Relaxed structures: Ti4VCrC4

One point defect at a time was put into Ti4VCrC4: C vacancy (next to 1 Cr, 3 Ti and 2 V); Ti vacancy (site 1 of 2); Cr-on-Ti antisite (site 1 of 2). The perfect cell has 30 atoms. Its lattice was held, and the atoms relaxed.

A neutral C vacancy (next to 1 Cr, 3 Ti and 2 V) in Ti4VCrC4 (C2/m), 30-atom cell, relaxed in LDA:
29
Lattice="0.6438 2.9654 -5.0864 -7.0442 -1.4827 0.0073 -0.6438 5.9308 5.0864" pbc="T T T"
C -0.674 2.982 -3.519
Ti -4.328 1.479 -3.095
Cr -6.707 0.017 -2.523
Cr 0.244 4.442 -2.448
Ti -2.073 2.935 -2.004
Ti -2.057 5.945 -1.975
C -5.686 1.493 -1.557
C -5.692 4.439 -1.564
C -1.018 1.483 -0.984
C -1.065 4.44 -0.998
C -1.047 7.426 -0.991
Ti -4.621 0.015 -0.615
Ti -4.715 2.964 -0.57
Ti -4.706 5.928 -0.574
V -0.034 3.03 -0.052
V -0.005 5.931 -0.002
V -0.022 8.833 -0.045
Ti -2.305 1.478 0.583
Ti -2.352 4.449 0.587
Ti -2.348 7.42 0.597
C -6.005 2.95 1.004
C -5.996 5.942 1.006
C -1.326 2.945 1.566
C -1.355 5.933 1.569
Ti -4.998 1.463 1.972
Ti -5.023 4.446 1.989
Cr -7.364 2.958 2.558
Ti -2.699 5.945 3.095
C -6.324 4.457 3.544

A neutral Ti vacancy (site 1 of 2) in Ti4VCrC4 (C2/m), 30-atom cell, relaxed in LDA:
29
Lattice="0.6438 2.9654 -5.0864 -7.0442 -1.4827 0.0073 -0.6438 5.9308 5.0864" pbc="T T T"
C -0.717 2.937 -3.532
Ti -4.415 1.482 -3.085
Cr -6.686 3.005 -2.53
Ti -1.988 2.974 -2.001
Ti -2.001 5.963 -1.975
C -5.71 1.491 -1.556
C -5.682 4.457 -1.553
C -1.055 1.462 -1.01
C -1.045 4.466 -0.987
C -1.054 7.416 -0.98
Ti -4.763 0.003 -0.591
Ti -4.706 2.973 -0.56
Ti -4.721 5.925 -0.566
V -7.042 1.488 0.026
V -0.028 5.967 0.018
V -0.034 8.852 0.014
Ti -2.314 1.459 0.602
Ti -2.318 4.465 0.604
C -5.996 0.003 1.011
C -5.998 2.962 1.008
C -6.012 5.931 1.005
C -1.376 5.966 1.541
C -1.344 2.967 1.562
Ti -4.981 1.488 1.992
Ti -5.02 4.445 1.979
Cr -7.3 2.947 2.54
Cr -0.355 7.385 2.487
Ti -2.643 5.89 3.087
C -6.336 4.434 3.528

A neutral Cr-on-Ti antisite (site 1 of 2) in Ti4VCrC4 (C2/m), 30-atom cell, relaxed in LDA:
30
Lattice="0.6438 2.9654 -5.0864 -7.0442 -1.4827 0.0073 -0.6438 5.9308 5.0864" pbc="T T T"
C -0.744 2.935 -3.551
Ti -4.326 1.477 -3.1
Cr 0.317 4.427 -2.551
Cr -6.717 0.007 -2.539
Ti -2.046 2.957 -1.992
Ti -2.05 5.931 -1.979
C -5.674 1.475 -1.554
C -5.71 4.453 -1.555
C -1.044 1.479 -1.005
C -1.053 4.445 -1.005
C -1.091 7.42 -0.974
Ti -4.658 -0.01 -0.554
Ti -4.702 2.971 -0.561
Ti -4.672 5.938 -0.552
V -0.001 2.958 -0.009
V -0.01 5.94 -0.001
V -7.033 7.413 0.011
Ti -2.353 1.472 0.562
Ti -2.359 4.455 0.57
Cr -2.199 7.419 0.592
C -5.983 -0.004 1.008
C -6.026 2.966 1.009
C -5.982 5.933 1.008
C -1.401 5.964 1.54
C -1.371 2.964 1.558
Ti -5.026 1.498 2
Ti -5.026 4.436 1.983
Cr -0.343 4.46 2.555
Ti -2.691 5.938 3.103
C -6.322 4.451 3.542
